Relaxed structures: PbCd2Te3

One point defect at a time was put into PbCd2Te3: Cd-on-Te antisite (next to 1 Cd and 3 Pb); Te vacancy (next to 3 Cd and 1 Pb); Pb vacancy. The perfect cell has 24 atoms. Its lattice was held, and the atoms relaxed.

PbCd2Te3 (Pmn21), relaxed in PBEsol:
{"group": "Pmn2_1", "cell": {"a": 4.562, "b": 15.674, "c": 6.217}, "sites": [["Cd", "2a", 0, 0.2279, 0.9942], ["Cd", "2a", 0, 0.9275, 0.9934], ["Pb", "2a", 0, 0.5963, 0.9652], ["Te", "2a", 0, 0.0774, 0.7511], ["Te", "2a", 0, 0.389, 0.7884], ["Te", "2a", 0, 0.7753, 0.7577]]}

A neutral Cd-on-Te antisite (next to 1 Cd and 3 Pb) in PbCd2Te3 (Pmn21), 24-atom cell, relaxed in PBEsol:
24
Lattice="-4.5619 0 -6.2166 4.5619 0 -6.2166 0 -15.674 0" pbc="T T T"
Te 0.04 -9.66 -11.18
Te 0.029 -14.5 -10.92
Te 0.088 -3.601 -10.937
Cd 2.281 -14.365 -9.27
Pb 2.281 -9.137 -9.27
Pb -2.281 -9.409 -9.204
Cd 2.281 -3.455 -9.167
Te -2.281 -6.225 -8.325
Te -2.281 -12.229 -7.904
Te 2.281 -11.933 -7.876
Te -2.281 -1.292 -7.855
Te 2.281 -1.045 -7.723
Cd 2.281 -5.469 -7.178
Cd -0.011 -12.183 -6.264
Cd -4.516 -1.207 -6.182
Cd -0.046 -1.207 -6.182
Pb -3.954 -6.497 -5.809
Pb -0.608 -6.497 -5.809
Te -0.04 -9.66 -4.964
Te -0.029 -14.5 -4.703
Te -0.088 -3.601 -4.72
Cd 2.281 -3.613 -3.214
Cd 2.281 -14.615 -3.144
Cd 0.011 -12.183 -0.047

A neutral Cd-on-Te antisite (next to 1 Cd and 3 Pb) in PbCd2Te3 (Pmn21), 24-atom cell, relaxed in r2SCAN:
24
Lattice="-4.6018 0 -6.2918 4.6018 0 -6.2918 0 -15.9234 0" pbc="T T T"
Te 0.044 -9.838 -11.268
Te 0.025 -14.73 -11.072
Te 0.089 -3.623 -11.088
Cd 2.301 -14.639 -9.41
Pb -2.301 -9.585 -9.292
Pb 2.301 -9.419 -9.314
Cd 2.301 -3.522 -9.291
Te -2.301 -6.275 -8.412
Te -2.301 -12.428 -8
Te 2.301 -12.204 -7.958
Te -2.301 -1.296 -7.976
Te 2.301 -1.078 -7.84
Cd 2.301 -5.532 -7.29
Cd -4.578 -12.363 -6.32
Cd -0.023 -12.363 -6.32
Cd -4.554 -1.211 -6.282
Cd -0.048 -1.211 -6.282
Pb -3.965 -6.54 -5.874
Pb -0.637 -6.54 -5.874
Te -0.044 -9.838 -4.976
Te -0.025 -14.73 -4.78
Te -0.089 -3.623 -4.796
Cd 2.301 -3.657 -3.263
Cd 2.301 -14.836 -3.193

A neutral Te vacancy (next to 3 Cd and 1 Pb) in PbCd2Te3 (Pmn21), 24-atom cell, relaxed in PBEsol:
23
Lattice="-4.5619 0 -6.2166 4.5619 0 -6.2166 0 -15.674 0" pbc="T T T"
Cd 0.004 -1.064 -12.304
Pb -0.033 -6.377 -12.248
Te -0.026 -9.752 -11.316
Te -0.01 -3.527 -10.903
Te 0.202 -14.398 -10.697
Pb -2.281 -9.41 -9.259
Cd 2.281 -3.471 -9.254
Cd -2.281 -3.526 -9.221
Cd 2.281 -13.72 -8.468
Te 2.281 -6.255 -8.147
Te -2.281 -6.117 -7.987
Te -2.281 -12.164 -7.864
Te -2.281 -1.144 -7.743
Te 2.281 -0.989 -7.738
Cd 0.214 -12.392 -6.404
Cd 4.348 -12.392 -6.404
Cd -0.004 -1.064 -6.087
Pb 0.033 -6.377 -6.031
Te 0.026 -9.752 -5.099
Te 0.01 -3.527 -4.686
Te -0.202 -14.398 -4.48
Cd 2.281 -14.529 -3.217
Pb -2.281 -9.594 -3.122

A neutral Pb vacancy in PbCd2Te3 (Pmn21), 24-atom cell, relaxed in PBEsol:
23
Lattice="-4.5619 0 -6.2166 4.5619 0 -6.2166 0 -15.674 0" pbc="T T T"
Cd 0 -12.083 -12.256
Cd 0 -1.389 -12.164
Te 0 -9.501 -11.093
Te 0 -3.863 -10.858
Te 0 -14.54 -10.832
Pb -2.333 -9.174 -9.183
Pb 2.333 -9.174 -9.183
Cd -2.29 -3.798 -9.23
Cd 2.29 -3.798 -9.23
Te -2.364 -12.048 -7.857
Te 2.364 -12.048 -7.857
Te -2.378 -1.294 -7.787
Te 2.378 -1.294 -7.787
Te -2.94 -6.031 -7.584
Te 2.94 -6.031 -7.584
Pb 0 -6.116 -6.636
Cd 0 -11.961 -6.329
Cd 0 -1.2 -6.29
Te 0 -9.217 -5.106
Te 0 -14.423 -4.783
Te 0 -3.701 -4.787
Cd -2.224 -14.54 -3.043
Cd 2.224 -14.54 -3.043
